Relaxed structures: TaNbC2

Hydrostatic pressure was applied to TaNbC2. The atoms and the lattice relaxed at each pressure.

TaNbC2 (P-6m2), relaxed in r2SCAN (VASP):
{"group": "P-6m2", "cell": {"a": 3.104, "c": 5.356}, "sites": [["C", "2g", 0, 0, 0.249], ["Nb", "1f", "2/3", "1/3", 0.5], ["Ta", "1c", "1/3", "2/3", 0]]}

TaNbC2 (P-6m2), relaxed in LDA (Quantum ESPRESSO):
{"group": "P-6m2", "cell": {"a": 3.066, "c": 5.279}, "sites": [["C", "2g", 0, 0, 0.2484], ["Nb", "1f", "2/3", "1/3", 0.5], ["Ta", "1c", "1/3", "2/3", 0]]}

TaNbC2 (P-6m2), relaxed in MS0 (VASP):
{"group": "P-6m2", "cell": {"a": 3.093, "c": 5.337}, "sites": [["C", "2g", 0, 0, 0.2487], ["Nb", "1f", "2/3", "1/3", 0.5], ["Ta", "1c", "1/3", "2/3", 0]]}

TaNbC2 (P-6m2), relaxed in SCAN (GPAW):
{"group": "P-6m2", "cell": {"a": 3.091, "c": 5.331}, "sites": [["C", "2g", 0, 0, 0.2489], ["Nb", "1f", "2/3", "1/3", 0.5], ["Ta", "1c", "1/3", "2/3", 0]]}

TaNbC2 (P-6m2), relaxed in HSE06 (VASP):
{"group": "P-6m2", "cell": {"a": 3.088, "c": 5.316}, "sites": [["C", "2g", 0, 0, 0.2496], ["Nb", "1f", "2/3", "1/3", 0.5], ["Ta", "1c", "1/3", "2/3", 0]]}

TaNbC2 (P-6m2), relaxed in optB88-vdW (CP2K):
{"group": "P-6m2", "cell": {"a": 3.112, "c": 5.379}, "sites": [["C", "2g", 0, 0, 0.2471], ["Nb", "1f", "2/3", "1/3", 0.5], ["Ta", "1c", "1/3", "2/3", 0]]}

TaNbC2 (P-6m2), at 5 GPa, relaxed in r2SCAN (VASP):
{"group": "P-6m2", "cell": {"a": 3.088, "c": 5.329}, "sites": [["C", "2g", 0, 0, 0.2491], ["Nb", "1f", "2/3", "1/3", 0.5], ["Ta", "1c", "1/3", "2/3", 0]]}

TaNbC2 (P-6m2), at 5 GPa, relaxed in PBEsol (VASP):
{"group": "P-6m2", "cell": {"a": 3.072, "c": 5.287}, "sites": [["C", "2g", 0, 0, 0.2497], ["Nb", "1f", "2/3", "1/3", 0.5], ["Ta", "1c", "1/3", "2/3", 0]]}

TaNbC2 (P-6m2), at 5 GPa, relaxed in LDA (Quantum ESPRESSO):
{"group": "P-6m2", "cell": {"a": 3.052, "c": 5.255}, "sites": [["C", "2g", 0, 0, 0.2485], ["Nb", "1f", "2/3", "1/3", 0.5], ["Ta", "1c", "1/3", "2/3", 0]]}

TaNbC2 (P-6m2), at 5 GPa, relaxed in MS0 (VASP):
{"group": "P-6m2", "cell": {"a": 3.078, "c": 5.312}, "sites": [["C", "2g", 0, 0, 0.2489], ["Nb", "1f", "2/3", "1/3", 0.5], ["Ta", "1c", "1/3", "2/3", 0]]}

TaNbC2 (P-6m2), at 5 GPa, relaxed in SCAN (GPAW):
{"group": "P-6m2", "cell": {"a": 3.076, "c": 5.306}, "sites": [["C", "2g", 0, 0, 0.249], ["Nb", "1f", "2/3", "1/3", 0.5], ["Ta", "1c", "1/3", "2/3", 0]]}

TaNbC2 (P-6m2), at 5 GPa, relaxed in HSE06 (VASP):
{"group": "P-6m2", "cell": {"a": 3.073, "c": 5.292}, "sites": [["C", "2g", 0, 0, 0.2497], ["Nb", "1f", "2/3", "1/3", 0.5], ["Ta", "1c", "1/3", "2/3", 0]]}

TaNbC2 (P-6m2), at 5 GPa, relaxed in optB88-vdW (CP2K):
{"group": "P-6m2", "cell": {"a": 3.095, "c": 5.352}, "sites": [["C", "2g", 0, 0, 0.2472], ["Nb", "1f", "2/3", "1/3", 0.5], ["Ta", "1c", "1/3", "2/3", 0]]}

TaNbC2 (P-6m2), at 10 GPa, relaxed in r2SCAN (VASP):
{"group": "P-6m2", "cell": {"a": 3.073, "c": 5.305}, "sites": [["C", "2g", 0, 0, 0.2493], ["Nb", "1f", "2/3", "1/3", 0.5], ["Ta", "1c", "1/3", "2/3", 0]]}

TaNbC2 (P-6m2), at 10 GPa, relaxed in PBEsol (VASP):
{"group": "P-6m2", "cell": {"a": 3.058, "c": 5.263}, "sites": [["C", "2g", 0, 0, 0.2498], ["Nb", "1f", "2/3", "1/3", 0.5], ["Ta", "1c", "1/3", "2/3", 0]]}

TaNbC2 (P-6m2), at 10 GPa, relaxed in LDA (Quantum ESPRESSO):
{"group": "P-6m2", "cell": {"a": 3.038, "c": 5.233}, "sites": [["C", "2g", 0, 0, 0.2486], ["Nb", "1f", "2/3", "1/3", 0.5], ["Ta", "1c", "1/3", "2/3", 0]]}

TaNbC2 (P-6m2), at 10 GPa, relaxed in MS0 (VASP):
{"group": "P-6m2", "cell": {"a": 3.063, "c": 5.287}, "sites": [["C", "2g", 0, 0, 0.249], ["Nb", "1f", "2/3", "1/3", 0.5], ["Ta", "1c", "1/3", "2/3", 0]]}

TaNbC2 (P-6m2), at 10 GPa, relaxed in SCAN (GPAW):
{"group": "P-6m2", "cell": {"a": 3.061, "c": 5.282}, "sites": [["C", "2g", 0, 0, 0.2491], ["Nb", "1f", "2/3", "1/3", 0.5], ["Ta", "1c", "1/3", "2/3", 0]]}

TaNbC2 (P-6m2), at 10 GPa, relaxed in HSE06 (VASP):
{"group": "P-6m2", "cell": {"a": 3.059, "c": 5.269}, "sites": [["C", "2g", 0, 0, 0.2498], ["Nb", "1f", "2/3", "1/3", 0.5], ["Ta", "1c", "1/3", "2/3", 0]]}

TaNbC2 (P-6m2), at 10 GPa, relaxed in optB88-vdW (CP2K):
{"group": "P-6m2", "cell": {"a": 3.079, "c": 5.326}, "sites": [["C", "2g", 0, 0, 0.2473], ["Nb", "1f", "2/3", "1/3", 0.5], ["Ta", "1c", "1/3", "2/3", 0]]}

TaNbC2 (P-6m2), at 20 GPa, relaxed in r2SCAN (VASP):
{"group": "P-6m2", "cell": {"a": 3.046, "c": 5.26}, "sites": [["C", "2g", 0, 0, 0.2495], ["Nb", "1f", "2/3", "1/3", 0.5], ["Ta", "1c", "1/3", "2/3", 0]]}

TaNbC2 (P-6m2), at 20 GPa, relaxed in PBEsol (VASP):
{"group": "P-6m2", "cell": {"a": 3.031, "c": 5.22}, "sites": [["C", "2g", 0, 0, 0.25], ["Nb", "1f", "2/3", "1/3", 0.5], ["Ta", "1c", "1/3", "2/3", 0]]}

TaNbC2 (P-6m2), at 20 GPa, relaxed in LDA (Quantum ESPRESSO):
{"group": "P-6m2", "cell": {"a": 3.012, "c": 5.191}, "sites": [["C", "2g", 0, 0, 0.2488], ["Nb", "1f", "2/3", "1/3", 0.5], ["Ta", "1c", "1/3", "2/3", 0]]}

TaNbC2 (P-6m2), at 20 GPa, relaxed in MS0 (VASP):
{"group": "P-6m2", "cell": {"a": 3.036, "c": 5.243}, "sites": [["C", "2g", 0, 0, 0.2492], ["Nb", "1f", "2/3", "1/3", 0.5], ["Ta", "1c", "1/3", "2/3", 0]]}

TaNbC2 (P-6m2), at 20 GPa, relaxed in SCAN (GPAW):
{"group": "P-6m2", "cell": {"a": 3.034, "c": 5.239}, "sites": [["C", "2g", 0, 0, 0.2493], ["Nb", "1f", "2/3", "1/3", 0.5], ["Ta", "1c", "1/3", "2/3", 0]]}

TaNbC2 (P-6m2), at 20 GPa, relaxed in HSE06 (VASP):
{"group": "P-6m2", "cell": {"a": 3.032, "c": 5.227}, "sites": [["C", "2g", 0, 0, 0.2501], ["Nb", "1f", "2/3", "1/3", 0.5], ["Ta", "1c", "1/3", "2/3", 0]]}

TaNbC2 (P-6m2), at 20 GPa, relaxed in optB88-vdW (CP2K):
{"group": "P-6m2", "cell": {"a": 3.051, "c": 5.28}, "sites": [["C", "2g", 0, 0, 0.2475], ["Nb", "1f", "2/3", "1/3", 0.5], ["Ta", "1c", "1/3", "2/3", 0]]}
